Relaxed structures: CuAlSe2

Films of CuAlSe2 with (110) faces were cut to different thicknesses. Each has the bulk's composition, and bare surfaces. The in-plane lattice was held at the bulk's, and all atoms relaxed.

The (110) surface of CuAlSe2 (I-42d), 3.9 Å film, relaxed in PBEsol (VASP):
8
Lattice="6.776 0.0003 0 -2.2109 6.4051 0 0 0 14.9841" pbc="T T F"
Se 3.829 2.305 6.072
Se -1.075 5.482 6.584
Al 2.968 0.446 7.242
Cu 5.656 2.976 7.329
Al 6.356 0.446 7.742
Cu 2.268 2.976 7.655
Se 2.313 5.482 8.4
Se 0.441 2.305 8.912

The (110) surface of CuAlSe2 (I-42d), 5.9 Å film, relaxed in PBEsol (VASP):
12
Lattice="6.776 0.0003 0 -2.2109 6.4051 0 0 0 16.9504" pbc="T T F"
Se 3.452 2.391 6.185
Se -1.07 5.61 6.472
Al 3.128 0.322 7.192
Cu 5.36 3.313 7.17
Se 2.426 5.354 8.427
Se 0.296 2.365 8.523
Cu 2.904 2.76 8.475
Al -2.159 6.368 8.475
Cu 3.183 0.258 9.78
Al 5.281 3.344 9.758
Se -1.087 5.587 10.478
Se 3.431 2.362 10.765

The (110) surface of CuAlSe2 (I-42d), 7.9 Å film, relaxed in PBEsol (VASP):
16
Lattice="6.776 0.0003 0 -2.2109 6.4051 0 0 0 18.9167" pbc="T T F"
Se 3.467 2.406 6.112
Se -1.05 5.654 6.479
Cu 5.32 3.388 7.095
Al 3.117 0.411 7.222
Cu 2.563 2.861 8.263
Se 0.133 2.358 8.484
Se 2.379 5.407 8.504
Al -2.162 6.34 8.468
Se 3.484 2.205 10.413
Al -1.057 3.137 10.448
Se -0.972 5.561 10.432
Cu 1.458 6.064 10.654
Al 2.011 3.613 11.695
Cu 6.425 0.185 11.822
Se 0.055 2.451 12.438
Se 2.362 5.608 12.805
